Relaxed structures: BaSi2

The amount of Cl in BaSi2 was varied, by putting it in place of one Si atom (site 1 of 3) in cells of 48 and 24 atoms. In each cell the atoms and the lattice relaxed.

BaSi2 (Pnma), relaxed in r2SCAN+D4:
{"group": "Pnma", "cell": {"a": 8.969, "b": 6.732, "c": 11.561}, "sites": [["Ba", "4c", 0.0143, 0.25, 0.1924], ["Ba", "4c", 0.1596, 0.75, 0.4049], ["Si", "4c", 0.0854, 0.75, 0.0898], ["Si", "4c", 0.1974, 0.25, 0.4663], ["Si", "8d", 0.194, 0.0728, 0.6446]]}

BaSi2 (Pnma), relaxed in r2SCANh:
{"group": "Pnma", "cell": {"a": 9.017, "b": 6.758, "c": 11.599}, "sites": [["Ba", "4c", 0.014, 0.25, 0.1923], ["Ba", "4c", 0.1579, 0.75, 0.4048], ["Si", "4c", 0.0861, 0.75, 0.0895], ["Si", "4c", 0.1983, 0.25, 0.4669], ["Si", "8d", 0.195, 0.0736, 0.6445]]}

Cl substituting for Si (site 1 of 3) in BaSi2 (Pnma), 3.12% Cl, spin-polarized, relaxed in HSE06:
48
Lattice="-8.914 6.7367 -0.0476 8.914 6.7367 0.0476 -0.0615 6.7367 -11.6779" pbc="T T T"
Si -6.277 11.826 -11.357
Si 2.637 11.753 -11.309
Si -0.794 8.421 -10.658
Ba -5.76 15.158 -10.603
Ba 3.018 15.158 -10.6
Si -0.513 15.158 -10.146
Si -2.775 9.615 -10.028
Si 6.139 13.964 -9.981
Si -2.49 13.993 -9.767
Si -2.49 16.322 -9.767
Ba -0.165 11.728 -9.413
Ba -0.165 18.587 -9.413
Ba -4.57 11.787 -8.111
Ba 4.344 11.792 -8.063
Si 1.587 13.947 -7.591
Si 1.587 16.369 -7.591
Si 1.752 7.227 -7.516
Si 1.752 9.615 -7.516
Si -5.342 8.421 -7.089
Ba -1.409 8.421 -6.979
Si 3.721 8.421 -6.848
Ba -1.501 15.158 -6.696
Si -1.76 5.093 -6.198
Si -1.76 11.749 -6.198
Si 1.646 15.158 -5.545
Si 1.748 8.421 -5.447
Si -3.737 11.749 -4.809
Si 5.177 11.829 -4.761
Ba 1.369 5.086 -4.724
Ba 1.369 11.756 -4.724
Si -1.771 3.918 -4.118
Si -1.77 6.305 -4.142
Si -1.77 10.536 -4.142
Si -1.771 12.924 -4.118
Ba -4.466 8.421 -3.858
Ba 4.54 8.421 -3.532
Ba 0.112 1.684 -2.25
Ba -0.057 8.421 -2.007
Si -6.252 6.228 -1.787
Si 2.662 3.877 -1.739
Si 2.689 6.265 -1.669
Si 2.689 10.577 -1.669
Cl -3.113 8.421 -1.218
Ba -3.061 5.139 -1.112
Ba -3.061 11.703 -1.112
Si 0.718 5.062 -1.015
Si 0.718 11.78 -1.015
Si 6.236 8.421 -0.366

Cl substituting for Si (site 1 of 3) in BaSi2 (Pnma), 3.12% Cl, spin-polarized, relaxed in PBEsol:
48
Lattice="-8.7635 6.6473 -0.0225 8.7635 6.6473 0.0225 -0.0291 6.6473 -11.3967" pbc="T T T"
Si 2.656 11.59 -11.025
Si -6.108 11.676 -11.048
Si -0.722 8.309 -10.386
Ba 3.039 14.956 -10.4
Ba -5.598 14.956 -10.337
Si -2.72 9.505 -9.781
Si 6.044 13.761 -9.758
Si -0.237 14.956 -9.631
Si -2.338 13.805 -9.509
Si -2.338 16.108 -9.509
Ba -0.146 11.53 -9.224
Ba -0.146 18.383 -9.224
Ba -4.498 11.628 -7.907
Ba 4.266 11.638 -7.885
Si 1.44 13.732 -7.465
Si 1.44 16.181 -7.465
Si 1.703 7.113 -7.366
Si 1.703 9.505 -7.366
Si -5.313 8.309 -7.006
Ba -1.395 8.309 -6.81
Si 3.683 8.309 -6.712
Ba -1.566 14.956 -6.466
Si -1.688 5.038 -6.071
Si -1.688 11.58 -6.071
Si 1.547 14.956 -5.416
Si 1.694 8.309 -5.287
Si -3.679 11.586 -4.658
Ba 1.374 5.027 -4.63
Ba 1.374 11.591 -4.63
Si 5.084 11.679 -4.636
Si -1.692 3.873 -3.974
Si -1.701 6.267 -4.006
Si -1.701 10.351 -4.006
Si -1.692 12.745 -3.974
Ba -4.388 8.309 -3.823
Ba 4.492 8.309 -3.473
Ba 0.152 1.662 -2.191
Si -6.098 6.161 -1.771
Ba -0.096 8.309 -1.759
Si 2.665 3.81 -1.748
Si 2.666 6.205 -1.667
Si 2.666 10.413 -1.667
Cl -3.141 8.309 -1.151
Ba -2.985 5.08 -1.071
Ba -2.985 11.538 -1.071
Si 0.692 4.975 -1.041
Si 0.692 11.644 -1.041
Si 6.123 8.309 -0.431

Cl substituting for Si (site 1 of 3) in BaSi2 (Pnma), 3.12% Cl, spin-polarized, relaxed in r2SCAN:
48
Lattice="-8.9466 6.7587 -0.0518 8.9466 6.7587 0.0518 -0.0669 6.7587 -11.7289" pbc="T T T"
Si 2.639 11.792 -11.36
Si -6.307 11.863 -11.412
Si -0.803 8.448 -10.707
Ba -5.791 15.207 -10.656
Ba 3.014 15.207 -10.642
Si -0.543 15.207 -10.219
Si -2.783 9.643 -10.077
Si 6.163 14.013 -10.026
Si -2.514 14.04 -9.825
Si -2.514 16.375 -9.825
Ba -0.164 11.767 -9.444
Ba -0.164 18.647 -9.444
Ba -4.589 11.826 -8.154
Ba 4.357 11.83 -8.102
Si 1.611 13.996 -7.612
Si 1.611 16.418 -7.612
Si 1.761 7.255 -7.54
Si 1.761 9.642 -7.54
Si -5.356 8.448 -7.112
Ba -1.425 8.448 -7.009
Si 3.729 8.448 -6.868
Ba -1.514 15.207 -6.738
Si -1.774 5.107 -6.223
Si -1.774 11.79 -6.223
Si 1.656 15.207 -5.569
Si 1.755 8.448 -5.471
Si -3.752 11.791 -4.836
Si 5.195 11.864 -4.784
Ba 1.38 5.102 -4.742
Ba 1.38 11.795 -4.742
Si -1.787 6.319 -4.168
Si -1.787 10.578 -4.168
Si -1.786 3.932 -4.143
Si -1.786 12.965 -4.143
Ba -4.488 8.448 -3.871
Ba 4.554 8.448 -3.537
Ba 0.108 1.69 -2.265
Ba -0.06 8.448 -2.029
Si -6.28 6.246 -1.788
Si 2.667 3.892 -1.736
Si 2.695 6.28 -1.67
Si 2.695 10.617 -1.67
Cl -3.126 8.448 -1.228
Ba -3.064 5.161 -1.115
Ba -3.064 11.736 -1.115
Si 0.724 5.081 -1.012
Si 0.724 11.816 -1.012
Si 6.264 8.448 -0.359

Cl substituting for Si (site 1 of 3) in BaSi2 (Pnma), 3.12% Cl, spin-polarized, relaxed in r2SCAN+D4:
48
Lattice="-8.8983 6.7345 -0.0524 8.8983 6.7345 0.0524 -0.0677 6.7345 -11.6736" pbc="T T T"
Si -6.27 11.821 -11.354
Si 2.628 11.75 -11.302
Si -0.792 8.418 -10.657
Ba -5.77 15.153 -10.607
Ba 2.993 15.153 -10.596
Si -0.527 15.153 -10.159
Si -2.772 9.611 -10.031
Si 6.126 13.96 -9.979
Si -2.501 13.988 -9.776
Si -2.501 16.318 -9.776
Ba -0.168 11.721 -9.399
Ba -0.168 18.584 -9.399
Ba -4.571 11.785 -8.118
Ba 4.328 11.786 -8.066
Si 1.594 13.942 -7.581
Si 1.594 16.363 -7.581
Si 1.742 7.226 -7.503
Si 1.742 9.61 -7.503
Si -5.324 8.418 -7.088
Ba -1.434 8.418 -6.977
Si 3.709 8.418 -6.835
Ba -1.519 15.153 -6.702
Si -1.761 5.089 -6.199
Si -1.761 11.748 -6.199
Si 1.641 15.153 -5.542
Si 1.736 8.418 -5.437
Si -3.737 11.749 -4.812
Si 5.161 11.822 -4.759
Ba 1.382 5.083 -4.72
Ba 1.382 11.753 -4.72
Si -1.772 3.918 -4.12
Si -1.773 6.301 -4.147
Si -1.773 10.535 -4.147
Si -1.772 12.918 -4.12
Ba -4.463 8.418 -3.857
Ba 4.533 8.418 -3.52
Ba 0.112 1.684 -2.259
Ba -0.057 8.418 -2.013
Si -6.24 6.227 -1.782
Si 2.658 3.874 -1.73
Si 2.685 6.26 -1.664
Si 2.685 10.576 -1.664
Cl -3.113 8.418 -1.217
Ba -3.037 5.145 -1.106
Ba -3.037 11.691 -1.106
Si 0.716 5.061 -1.011
Si 0.716 11.775 -1.011
Si 6.228 8.418 -0.364

Cl substituting for Si (site 1 of 3) in BaSi2 (Pnma), 3.12% Cl, spin-polarized, relaxed in r2SCANh:
48
Lattice="-8.9361 6.7539 -0.0529 8.9361 6.7539 0.0529 -0.0683 6.7539 -11.7304" pbc="T T T"
Si 2.632 11.784 -11.363
Si -6.304 11.854 -11.416
Si -0.802 8.442 -10.711
Ba -5.791 15.196 -10.656
Ba 3.01 15.196 -10.64
Si -0.55 15.196 -10.225
Si -2.778 9.634 -10.081
Si 6.158 14.005 -10.028
Si -2.513 14.03 -9.828
Si -2.513 16.362 -9.828
Ba -0.166 11.761 -9.444
Ba -0.166 18.632 -9.444
Ba -4.584 11.817 -8.156
Ba 4.352 11.822 -8.103
Si 1.611 13.988 -7.611
Si 1.611 16.404 -7.611
Si 1.759 7.251 -7.538
Si 1.759 9.634 -7.538
Si -5.348 8.442 -7.11
Ba -1.426 8.442 -7.012
Si 3.723 8.442 -6.868
Ba -1.51 15.196 -6.741
Si -1.774 5.104 -6.222
Si -1.774 11.781 -6.222
Si 1.658 15.196 -5.571
Si 1.753 8.442 -5.473
Si -3.747 11.782 -4.838
Si 5.189 11.857 -4.785
Ba 1.379 5.098 -4.74
Ba 1.379 11.787 -4.74
Si -1.786 6.313 -4.171
Si -1.786 10.572 -4.171
Si -1.786 3.93 -4.147
Si -1.786 12.954 -4.147
Ba -4.481 8.442 -3.869
Ba 4.547 8.442 -3.537
Ba 0.108 1.688 -2.269
Ba -0.059 8.442 -2.033
Si -6.274 6.24 -1.786
Si 2.662 3.891 -1.733
Si 2.69 6.274 -1.666
Si 2.69 10.61 -1.666
Cl -3.12 8.442 -1.23
Ba -3.062 5.158 -1.118
Ba -3.062 11.727 -1.118
Si 0.723 5.077 -1.01
Si 0.723 11.808 -1.01
Si 6.26 8.442 -0.356

Cl substituting for Si (site 1 of 3) in BaSi2 (Pnma), 6.25% Cl, spin-polarized, relaxed in HSE06:
24
Lattice="0 -6.7339 0 -8.8362 0 -0.133 -0.1708 0 -11.8465" pbc="T T T"
Si -6.348 -1.683 -11.635
Ba -5.811 -5.05 -10.865
Si -0.583 -5.05 -10.343
Si -2.553 -6.215 -9.98
Si -2.553 -3.886 -9.98
Ba -0.214 -1.683 -9.507
Ba -4.527 -1.683 -8.267
Si -7.232 -6.259 -7.801
Si -7.232 -3.842 -7.801
Si -5.254 -5.05 -7.214
Ba -1.491 -5.05 -6.846
Si -1.76 -1.683 -6.254
Si -7.208 -5.05 -5.749
Ba -7.519 -1.683 -4.913
Si -3.762 -1.683 -4.908
Si -1.809 -2.877 -4.185
Si -1.809 -0.49 -4.185
Ba -4.499 -5.05 -3.899
Ba -0.123 -5.05 -2.009
Si -6.27 -2.88 -1.869
Si -6.27 -0.487 -1.869
Cl -3.151 -5.05 -1.246
Ba -3.072 -1.683 -1.182
Si -8.198 -1.683 -1.114

Cl substituting for Si (site 1 of 3) in BaSi2 (Pnma), 6.25% Cl, spin-polarized, relaxed in PBEsol (doubtful):
24
Lattice="0 -6.6961 0 -8.6338 0 -0.047 -0.0577 0 -11.4475" pbc="T T T"
Si -6.031 -1.674 -11.161
Ba -5.432 -5.022 -10.499
Si -2.277 -6.163 -9.6
Si -0.141 -5.022 -9.624
Si -2.277 -3.881 -9.6
Ba -0.123 -1.674 -9.257
Ba -4.396 -1.674 -8.024
Si -7.198 -6.244 -7.537
Si -7.198 -3.8 -7.537
Si -5.193 -5.022 -7.048
Ba -1.575 -5.022 -6.523
Si -1.662 -1.674 -6.097
Si -7.126 -5.022 -5.485
Ba -7.302 -1.674 -4.718
Si -3.675 -1.674 -4.718
Si -1.705 -2.872 -4.003
Si -1.705 -0.476 -4.003
Ba -4.382 -5.022 -3.809
Si -6.061 -2.877 -1.798
Si -6.061 -0.471 -1.798
Ba -0.105 -5.022 -1.693
Cl -3.096 -5.022 -1.189
Si -8.002 -1.674 -1.066
Ba -2.94 -1.674 -1.103

Cl substituting for Si (site 1 of 3) in BaSi2 (Pnma), 6.25% Cl, spin-polarized, relaxed in r2SCAN:
24
Lattice="0 -6.7513 0 -8.8716 0 -0.1399 -0.1799 0 -11.8958" pbc="T T T"
Si -6.384 -1.688 -11.692
Ba -5.842 -5.064 -10.919
Si -0.603 -5.064 -10.401
Si -2.572 -6.232 -10.04
Si -2.572 -3.895 -10.04
Ba -0.211 -1.688 -9.536
Ba -4.547 -1.688 -8.309
Si -7.249 -6.272 -7.827
Si -7.249 -3.855 -7.827
Si -5.278 -5.064 -7.235
Ba -1.508 -5.064 -6.887
Si -1.777 -1.688 -6.277
Si -7.239 -5.064 -5.778
Ba -7.547 -1.688 -4.934
Si -3.78 -1.688 -4.934
Si -1.828 -2.882 -4.21
Si -1.828 -0.494 -4.21
Ba -4.525 -5.064 -3.916
Ba -0.131 -5.064 -2.011
Si -6.301 -2.884 -1.873
Si -6.301 -0.491 -1.873
Cl -3.172 -5.064 -1.257
Ba -3.079 -1.688 -1.184
Si -8.227 -1.688 -1.116

Cl substituting for Si (site 1 of 3) in BaSi2 (Pnma), 6.25% Cl, spin-polarized, relaxed in r2SCAN+D4:
24
Lattice="0 -6.728 0 -8.8296 0 -0.1422 -0.1833 0 -11.8287" pbc="T T T"
Si -6.352 -1.682 -11.621
Ba -5.82 -5.046 -10.86
Si -0.593 -5.046 -10.338
Si -2.565 -6.212 -9.986
Si -2.565 -3.88 -9.986
Ba -0.219 -1.682 -9.482
Ba -4.537 -1.682 -8.269
Si -7.23 -6.254 -7.785
Si -7.23 -3.838 -7.785
Si -5.258 -5.046 -7.202
Ba -1.519 -5.046 -6.848
Si -1.766 -1.682 -6.251
Si -7.218 -5.046 -5.739
Ba -7.506 -1.682 -4.908
Si -3.768 -1.682 -4.907
Si -1.817 -2.875 -4.185
Si -1.817 -0.489 -4.185
Ba -4.502 -5.046 -3.9
Ba -0.125 -5.046 -2.002
Si -6.262 -2.877 -1.867
Si -6.262 -0.487 -1.867
Cl -3.156 -5.046 -1.248
Ba -3.052 -1.682 -1.169
Si -8.189 -1.682 -1.117

Cl substituting for Si (site 1 of 3) in BaSi2 (Pnma), 6.25% Cl, spin-polarized, relaxed in r2SCANh:
24
Lattice="0 -6.7525 0 -8.8685 0 -0.1436 -0.185 0 -11.8893" pbc="T T T"
Si -6.391 -1.688 -11.689
Ba -5.849 -5.064 -10.913
Si -0.619 -5.064 -10.405
Si -2.577 -6.231 -10.035
Si -2.577 -3.898 -10.035
Ba -0.219 -1.688 -9.527
Ba -4.552 -1.688 -8.303
Si -7.243 -6.269 -7.827
Si -7.243 -3.86 -7.827
Si -5.275 -5.064 -7.231
Ba -1.501 -5.064 -6.882
Si -1.78 -1.688 -6.273
Si -7.23 -5.064 -5.78
Ba -7.548 -1.688 -4.933
Si -3.778 -1.688 -4.933
Si -1.831 -2.88 -4.21
Si -1.831 -0.497 -4.21
Ba -4.52 -5.064 -3.914
Ba -0.129 -5.064 -2.02
Si -6.302 -2.882 -1.874
Si -6.302 -0.495 -1.874
Cl -3.169 -5.064 -1.258
Ba -3.081 -1.688 -1.184
Si -8.225 -1.688 -1.116
